Relaxed structures: Al6N2P3As

Biaxial strain was applied to Al6N2P3As in the (0001) plane. Positive strain is tensile. The atoms and the rest of the lattice relaxed, so that the only stress is the imposed one.

Al6N2P3As (P3m1), relaxed in LDA (VASP):
{"group": "P3m1", "cell": {"a": 3.61, "c": 17.936}, "sites": [["Al", "1b", "1/3", "2/3", 0.3523], ["Al", "1b", "1/3", "2/3", 0.6633], ["Al", "1b", "1/3", "2/3", 0.9873], ["Al", "1c", "2/3", "1/3", 0.169], ["Al", "1c", "2/3", "1/3", 0.4816], ["Al", "1c", "2/3", "1/3", 0.8577], ["As", "1b", "1/3", "2/3", 0.7985], ["N", "1b", "1/3", "2/3", 0.4569], ["N", "1c", "2/3", "1/3", 0.9622], ["P", "1b", "1/3", "2/3", 0.1183], ["P", "1c", "2/3", "1/3", 0.3001], ["P", "1c", "2/3", "1/3", 0.6128]]}

Al6N2P3As (P3m1), relaxed in SCAN+rVV10 (VASP):
{"group": "P3m1", "cell": {"a": 3.627, "c": 17.951}, "sites": [["Al", "1b", "1/3", "2/3", 0.3523], ["Al", "1b", "1/3", "2/3", 0.663], ["Al", "1b", "1/3", "2/3", 0.9872], ["Al", "1c", "2/3", "1/3", 0.1688], ["Al", "1c", "2/3", "1/3", 0.4817], ["Al", "1c", "2/3", "1/3", 0.8576], ["As", "1b", "1/3", "2/3", 0.7987], ["N", "1b", "1/3", "2/3", 0.4569], ["N", "1c", "2/3", "1/3", 0.962], ["P", "1b", "1/3", "2/3", 0.1183], ["P", "1c", "2/3", "1/3", 0.3004], ["P", "1c", "2/3", "1/3", 0.613]]}

Al6N2P3As (P3m1), -1% biaxial strain in the (0001) plane, relaxed in r2SCAN (VASP):
{"group": "P3m1", "cell": {"a": 3.6, "c": 18.081}, "sites": [["Al", "1b", "1/3", "2/3", 0.3522], ["Al", "1b", "1/3", "2/3", 0.6637], ["Al", "1b", "1/3", "2/3", 0.9878], ["Al", "1c", "2/3", "1/3", 0.1692], ["Al", "1c", "2/3", "1/3", 0.4823], ["Al", "1c", "2/3", "1/3", 0.8576], ["As", "1b", "1/3", "2/3", 0.7983], ["N", "1b", "1/3", "2/3", 0.4564], ["N", "1c", "2/3", "1/3", 0.9616], ["P", "1b", "1/3", "2/3", 0.1181], ["P", "1c", "2/3", "1/3", 0.2997], ["P", "1c", "2/3", "1/3", 0.613]]}

Al6N2P3As (P3m1), -1% biaxial strain in the (0001) plane, relaxed in PBEsol (GPAW):
{"group": "P3m1", "cell": {"a": 3.601, "c": 18.15}, "sites": [["Al", "1b", "1/3", "2/3", 0.3525], ["Al", "1b", "1/3", "2/3", 0.6635], ["Al", "1b", "1/3", "2/3", 0.9877], ["Al", "1c", "2/3", "1/3", 0.1695], ["Al", "1c", "2/3", "1/3", 0.4816], ["Al", "1c", "2/3", "1/3", 0.8582], ["As", "1b", "1/3", "2/3", 0.798], ["N", "1b", "1/3", "2/3", 0.4569], ["N", "1c", "2/3", "1/3", 0.9624], ["P", "1b", "1/3", "2/3", 0.1179], ["P", "1c", "2/3", "1/3", 0.2996], ["P", "1c", "2/3", "1/3", 0.6122]]}

Al6N2P3As (P3m1), -1% biaxial strain in the (0001) plane, relaxed in LDA (VASP):
{"group": "P3m1", "cell": {"a": 3.574, "c": 18.033}, "sites": [["Al", "1b", "1/3", "2/3", 0.3526], ["Al", "1b", "1/3", "2/3", 0.6638], ["Al", "1b", "1/3", "2/3", 0.9876], ["Al", "1c", "2/3", "1/3", 0.1695], ["Al", "1c", "2/3", "1/3", 0.4819], ["Al", "1c", "2/3", "1/3", 0.858], ["As", "1b", "1/3", "2/3", 0.7981], ["N", "1b", "1/3", "2/3", 0.4568], ["N", "1c", "2/3", "1/3", 0.9621], ["P", "1b", "1/3", "2/3", 0.1177], ["P", "1c", "2/3", "1/3", 0.2996], ["P", "1c", "2/3", "1/3", 0.6123]]}

Al6N2P3As (P3m1), -1% biaxial strain in the (0001) plane, relaxed in SCAN+rVV10 (VASP):
{"group": "P3m1", "cell": {"a": 3.591, "c": 18.056}, "sites": [["Al", "1b", "1/3", "2/3", 0.3522], ["Al", "1b", "1/3", "2/3", 0.6635], ["Al", "1b", "1/3", "2/3", 0.988], ["Al", "1c", "2/3", "1/3", 0.1696], ["Al", "1c", "2/3", "1/3", 0.4822], ["Al", "1c", "2/3", "1/3", 0.8575], ["As", "1b", "1/3", "2/3", 0.7981], ["N", "1b", "1/3", "2/3", 0.4563], ["N", "1c", "2/3", "1/3", 0.9616], ["P", "1b", "1/3", "2/3", 0.1184], ["P", "1c", "2/3", "1/3", 0.2999], ["P", "1c", "2/3", "1/3", 0.6126]]}

Al6N2P3As (P3m1), +1% biaxial strain in the (0001) plane, relaxed in r2SCAN (VASP):
{"group": "P3m1", "cell": {"a": 3.673, "c": 17.887}, "sites": [["Al", "1b", "1/3", "2/3", 0.3515], ["Al", "1b", "1/3", "2/3", 0.6629], ["Al", "1b", "1/3", "2/3", 0.9872], ["Al", "1c", "2/3", "1/3", 0.1682], ["Al", "1c", "2/3", "1/3", 0.4819], ["Al", "1c", "2/3", "1/3", 0.8568], ["As", "1b", "1/3", "2/3", 0.7994], ["N", "1b", "1/3", "2/3", 0.4565], ["N", "1c", "2/3", "1/3", 0.9618], ["P", "1b", "1/3", "2/3", 0.1192], ["P", "1c", "2/3", "1/3", 0.3006], ["P", "1c", "2/3", "1/3", 0.6141]]}

Al6N2P3As (P3m1), +1% biaxial strain in the (0001) plane, relaxed in PBEsol (GPAW):
{"group": "P3m1", "cell": {"a": 3.674, "c": 17.941}, "sites": [["Al", "1b", "1/3", "2/3", 0.3518], ["Al", "1b", "1/3", "2/3", 0.6625], ["Al", "1b", "1/3", "2/3", 0.987], ["Al", "1c", "2/3", "1/3", 0.1684], ["Al", "1c", "2/3", "1/3", 0.4811], ["Al", "1c", "2/3", "1/3", 0.8574], ["As", "1b", "1/3", "2/3", 0.799], ["N", "1b", "1/3", "2/3", 0.4572], ["N", "1c", "2/3", "1/3", 0.9627], ["P", "1b", "1/3", "2/3", 0.1189], ["P", "1c", "2/3", "1/3", 0.3006], ["P", "1c", "2/3", "1/3", 0.6133]]}

Al6N2P3As (P3m1), +1% biaxial strain in the (0001) plane, relaxed in LDA (VASP):
{"group": "P3m1", "cell": {"a": 3.647, "c": 17.836}, "sites": [["Al", "1b", "1/3", "2/3", 0.3519], ["Al", "1b", "1/3", "2/3", 0.6627], ["Al", "1b", "1/3", "2/3", 0.987], ["Al", "1c", "2/3", "1/3", 0.1685], ["Al", "1c", "2/3", "1/3", 0.4812], ["Al", "1c", "2/3", "1/3", 0.8574], ["As", "1b", "1/3", "2/3", 0.799], ["N", "1b", "1/3", "2/3", 0.457], ["N", "1c", "2/3", "1/3", 0.9624], ["P", "1b", "1/3", "2/3", 0.1189], ["P", "1c", "2/3", "1/3", 0.3006], ["P", "1c", "2/3", "1/3", 0.6134]]}

Al6N2P3As (P3m1), +1% biaxial strain in the (0001) plane, relaxed in SCAN+rVV10 (VASP):
{"group": "P3m1", "cell": {"a": 3.664, "c": 17.856}, "sites": [["Al", "1b", "1/3", "2/3", 0.3522], ["Al", "1b", "1/3", "2/3", 0.6622], ["Al", "1b", "1/3", "2/3", 0.9869], ["Al", "1c", "2/3", "1/3", 0.1684], ["Al", "1c", "2/3", "1/3", 0.4814], ["Al", "1c", "2/3", "1/3", 0.8572], ["As", "1b", "1/3", "2/3", 0.7991], ["N", "1b", "1/3", "2/3", 0.4571], ["N", "1c", "2/3", "1/3", 0.9621], ["P", "1b", "1/3", "2/3", 0.1189], ["P", "1c", "2/3", "1/3", 0.3011], ["P", "1c", "2/3", "1/3", 0.6134]]}

Al6N2P3As (P3m1), +2% biaxial strain in the (0001) plane, relaxed in r2SCAN (VASP):
{"group": "P3m1", "cell": {"a": 3.709, "c": 17.781}, "sites": [["Al", "1b", "1/3", "2/3", 0.3511], ["Al", "1b", "1/3", "2/3", 0.6625], ["Al", "1b", "1/3", "2/3", 0.9867], ["Al", "1c", "2/3", "1/3", 0.1676], ["Al", "1c", "2/3", "1/3", 0.4817], ["Al", "1c", "2/3", "1/3", 0.8563], ["As", "1b", "1/3", "2/3", 0.8001], ["N", "1b", "1/3", "2/3", 0.4567], ["N", "1c", "2/3", "1/3", 0.9619], ["P", "1b", "1/3", "2/3", 0.1196], ["P", "1c", "2/3", "1/3", 0.301], ["P", "1c", "2/3", "1/3", 0.6147]]}

Al6N2P3As (P3m1), +2% biaxial strain in the (0001) plane, relaxed in PBEsol (GPAW):
{"group": "P3m1", "cell": {"a": 3.71, "c": 17.838}, "sites": [["Al", "1b", "1/3", "2/3", 0.3515], ["Al", "1b", "1/3", "2/3", 0.6618], ["Al", "1b", "1/3", "2/3", 0.9867], ["Al", "1c", "2/3", "1/3", 0.1679], ["Al", "1c", "2/3", "1/3", 0.4807], ["Al", "1c", "2/3", "1/3", 0.8571], ["As", "1b", "1/3", "2/3", 0.7995], ["N", "1b", "1/3", "2/3", 0.4573], ["N", "1c", "2/3", "1/3", 0.9629], ["P", "1b", "1/3", "2/3", 0.1195], ["P", "1c", "2/3", "1/3", 0.3011], ["P", "1c", "2/3", "1/3", 0.6139]]}

Al6N2P3As (P3m1), +2% biaxial strain in the (0001) plane, relaxed in LDA (VASP):
{"group": "P3m1", "cell": {"a": 3.683, "c": 17.735}, "sites": [["Al", "1b", "1/3", "2/3", 0.3516], ["Al", "1b", "1/3", "2/3", 0.6621], ["Al", "1b", "1/3", "2/3", 0.9867], ["Al", "1c", "2/3", "1/3", 0.168], ["Al", "1c", "2/3", "1/3", 0.4809], ["Al", "1c", "2/3", "1/3", 0.8571], ["As", "1b", "1/3", "2/3", 0.7995], ["N", "1b", "1/3", "2/3", 0.4572], ["N", "1c", "2/3", "1/3", 0.9626], ["P", "1b", "1/3", "2/3", 0.1194], ["P", "1c", "2/3", "1/3", 0.3011], ["P", "1c", "2/3", "1/3", 0.6139]]}

Al6N2P3As (P3m1), +2% biaxial strain in the (0001) plane, relaxed in SCAN+rVV10 (VASP):
{"group": "P3m1", "cell": {"a": 3.7, "c": 17.742}, "sites": [["Al", "1b", "1/3", "2/3", 0.3518], ["Al", "1b", "1/3", "2/3", 0.662], ["Al", "1b", "1/3", "2/3", 0.9864], ["Al", "1c", "2/3", "1/3", 0.1676], ["Al", "1c", "2/3", "1/3", 0.4812], ["Al", "1c", "2/3", "1/3", 0.8568], ["As", "1b", "1/3", "2/3", 0.7999], ["N", "1b", "1/3", "2/3", 0.4572], ["N", "1c", "2/3", "1/3", 0.9623], ["P", "1b", "1/3", "2/3", 0.1193], ["P", "1c", "2/3", "1/3", 0.3014], ["P", "1c", "2/3", "1/3", 0.6141]]}

Al6N2P3As (P3m1), +2% biaxial strain in the (0001) plane, other dimensions held, relaxed in r2SCAN (VASP):
{"group": "P3m1", "cell": {"a": 3.709, "c": 17.989}, "sites": [["Al", "1b", "1/3", "2/3", 0.3513], ["Al", "1b", "1/3", "2/3", 0.6626], ["Al", "1b", "1/3", "2/3", 0.9874], ["Al", "1c", "2/3", "1/3", 0.1681], ["Al", "1c", "2/3", "1/3", 0.4819], ["Al", "1c", "2/3", "1/3", 0.8567], ["As", "1b", "1/3", "2/3", 0.7997], ["N", "1b", "1/3", "2/3", 0.4561], ["N", "1c", "2/3", "1/3", 0.9615], ["P", "1b", "1/3", "2/3", 0.1196], ["P", "1c", "2/3", "1/3", 0.3008], ["P", "1c", "2/3", "1/3", 0.6143]]}

Al6N2P3As (P3m1), +2% biaxial strain in the (0001) plane, other dimensions held, relaxed in PBEsol (GPAW):
{"group": "P3m1", "cell": {"a": 3.71, "c": 18.044}, "sites": [["Al", "1b", "1/3", "2/3", 0.3516], ["Al", "1b", "1/3", "2/3", 0.6623], ["Al", "1b", "1/3", "2/3", 0.9871], ["Al", "1c", "2/3", "1/3", 0.1683], ["Al", "1c", "2/3", "1/3", 0.4812], ["Al", "1c", "2/3", "1/3", 0.8572], ["As", "1b", "1/3", "2/3", 0.7994], ["N", "1b", "1/3", "2/3", 0.4568], ["N", "1c", "2/3", "1/3", 0.9623], ["P", "1b", "1/3", "2/3", 0.1193], ["P", "1c", "2/3", "1/3", 0.3008], ["P", "1c", "2/3", "1/3", 0.6137]]}

Al6N2P3As (P3m1), +2% biaxial strain in the (0001) plane, other dimensions held, relaxed in LDA (VASP):
{"group": "P3m1", "cell": {"a": 3.683, "c": 17.934}, "sites": [["Al", "1b", "1/3", "2/3", 0.3517], ["Al", "1b", "1/3", "2/3", 0.6625], ["Al", "1b", "1/3", "2/3", 0.9871], ["Al", "1c", "2/3", "1/3", 0.1683], ["Al", "1c", "2/3", "1/3", 0.4813], ["Al", "1c", "2/3", "1/3", 0.8572], ["As", "1b", "1/3", "2/3", 0.7994], ["N", "1b", "1/3", "2/3", 0.4566], ["N", "1c", "2/3", "1/3", 0.962], ["P", "1b", "1/3", "2/3", 0.1192], ["P", "1c", "2/3", "1/3", 0.3008], ["P", "1c", "2/3", "1/3", 0.6137]]}

Al6N2P3As (P3m1), +2% biaxial strain in the (0001) plane, other dimensions held, relaxed in SCAN+rVV10 (VASP):
{"group": "P3m1", "cell": {"a": 3.7, "c": 17.947}, "sites": [["Al", "1b", "1/3", "2/3", 0.352], ["Al", "1b", "1/3", "2/3", 0.6618], ["Al", "1b", "1/3", "2/3", 0.9872], ["Al", "1c", "2/3", "1/3", 0.1684], ["Al", "1c", "2/3", "1/3", 0.4813], ["Al", "1c", "2/3", "1/3", 0.8571], ["As", "1b", "1/3", "2/3", 0.7994], ["N", "1b", "1/3", "2/3", 0.4567], ["N", "1c", "2/3", "1/3", 0.9618], ["P", "1b", "1/3", "2/3", 0.1196], ["P", "1c", "2/3", "1/3", 0.3014], ["P", "1c", "2/3", "1/3", 0.6135]]}
